Relaxed structures: BaMoO4

In BaMoO4, one Mo atom in 8 was replaced by V or W. All runs used one cell of 48 atoms, in which the atoms and the lattice relaxed.

V substituting for Mo in BaMoO4 (I41/amd), 1 in 8, spin-polarized, relaxed in HSE06:
{"group": "I-42m", "cell": {"a": 11.355, "c": 14.223}, "sites": [["Ba", "4c", 0, 0.5, 0], ["Ba", "4e", 0, 0, 0.2479], ["Ba", "8i", 0.2499, 0.2499, 0.6241], ["Mo", "2b", 0, 0, 0.5], ["Mo", "4d", 0, 0.5, 0.25], ["Mo", "8i", 0.2498, 0.2498, 0.3743], ["O", "8i", 0.0845, 0.0845, 0.0719], ["O", "8i", 0.0864, 0.0864, 0.5758], ["O", "8i", 0.1636, 0.1636, 0.2982], ["O", "8i", 0.1639, 0.1639, 0.7983], ["O", "16j", 0.0856, 0.413, 0.1742], ["O", "16j", 0.1632, 0.3359, 0.4501], ["V", "2a", 0, 0, 0]]}

V substituting for Mo in BaMoO4 (I41/amd), 1 in 8, spin-polarized, relaxed in PBEsol:
{"group": "I-42m", "cell": {"a": 11.28, "c": 14.077}, "sites": [["Ba", "4c", 0, 0.5, 0], ["Ba", "4e", 0, 0, 0.2475], ["Ba", "8i", 0.2497, 0.2497, 0.1239], ["Mo", "2b", 0, 0, 0.5], ["Mo", "4d", 0, 0.5, 0.25], ["Mo", "8i", 0.2497, 0.2497, 0.3743], ["O", "8i", 0.0856, 0.0856, 0.0732], ["O", "8i", 0.0875, 0.0875, 0.5774], ["O", "8i", 0.1625, 0.1625, 0.2965], ["O", "8i", 0.1629, 0.1629, 0.7969], ["O", "16j", 0.0864, 0.4116, 0.1726], ["O", "16j", 0.1619, 0.3368, 0.4516], ["V", "2a", 0, 0, 0]]}

V substituting for Mo in BaMoO4 (I41/amd), 1 in 8, spin-polarized, relaxed in r2SCAN:
{"group": "I-42m", "cell": {"a": 11.334, "c": 14.24}, "sites": [["Ba", "4c", 0, 0.5, 0], ["Ba", "4e", 0, 0, 0.2479], ["Ba", "8i", 0.2498, 0.2498, 0.1241], ["Mo", "2b", 0, 0, 0.5], ["Mo", "4d", 0, 0.5, 0.25], ["Mo", "8i", 0.2497, 0.2497, 0.3743], ["O", "8i", 0.0853, 0.0853, 0.0722], ["O", "8i", 0.0871, 0.0871, 0.5764], ["O", "8i", 0.1629, 0.1629, 0.2977], ["O", "8i", 0.1632, 0.1632, 0.7979], ["O", "16j", 0.0861, 0.4119, 0.1737], ["O", "16j", 0.1623, 0.3365, 0.4506], ["V", "2a", 0, 0, 0]]}

W substituting for Mo in BaMoO4 (I41/amd), 1 in 8, relaxed in HSE06:
{"group": "I-42m", "cell": {"a": 11.362, "c": 14.273}, "sites": [["Ba", "4c", 0, 0.5, 0], ["Ba", "4e", 0, 0, 0.2507], ["Ba", "8i", 0.2499, 0.2499, 0.6253], ["Mo", "2b", 0, 0, 0.5], ["Mo", "4d", 0, 0.5, 0.25], ["Mo", "8i", 0.25, 0.25, 0.8753], ["O", "8i", 0.0862, 0.0862, 0.5756], ["O", "8i", 0.0871, 0.0871, 0.0762], ["O", "8i", 0.1636, 0.1636, 0.7998], ["O", "8i", 0.1638, 0.1638, 0.2996], ["O", "16j", 0.0861, 0.4136, 0.6744], ["O", "16j", 0.1637, 0.3363, 0.9509], ["W", "2a", 0, 0, 0]]}

W substituting for Mo in BaMoO4 (I41/amd), 1 in 8, relaxed in PBEsol:
{"group": "I-42m", "cell": {"a": 11.29, "c": 14.125}, "sites": [["Ba", "4c", 0, 0.5, 0], ["Ba", "4e", 0, 0, 0.2506], ["Ba", "8i", 0.2499, 0.2499, 0.6253], ["Mo", "2b", 0, 0, 0.5], ["Mo", "4d", 0, 0.5, 0.25], ["Mo", "8i", 0.25, 0.25, 0.8753], ["O", "8i", 0.0873, 0.0873, 0.5772], ["O", "8i", 0.0881, 0.0881, 0.0776], ["O", "8i", 0.1625, 0.1625, 0.7982], ["O", "8i", 0.1628, 0.1628, 0.298], ["O", "16j", 0.0871, 0.4125, 0.6728], ["O", "16j", 0.1627, 0.3373, 0.4525], ["W", "2a", 0, 0, 0]]}

W substituting for Mo in BaMoO4 (I41/amd), 1 in 8, relaxed in r2SCAN:
{"group": "I-42m", "cell": {"a": 11.341, "c": 14.291}, "sites": [["Ba", "4c", 0, 0.5, 0], ["Ba", "4e", 0, 0, 0.2505], ["Ba", "8i", 0.2499, 0.2499, 0.6252], ["Mo", "2b", 0, 0, 0.5], ["Mo", "4d", 0, 0.5, 0.25], ["Mo", "8i", 0.25, 0.25, 0.8752], ["O", "8i", 0.087, 0.087, 0.5761], ["O", "8i", 0.0876, 0.0876, 0.0764], ["O", "8i", 0.1628, 0.1628, 0.7993], ["O", "8i", 0.1631, 0.1631, 0.2991], ["O", "16j", 0.0868, 0.4129, 0.6739], ["O", "16j", 0.163, 0.337, 0.4513], ["W", "2a", 0, 0, 0]]}
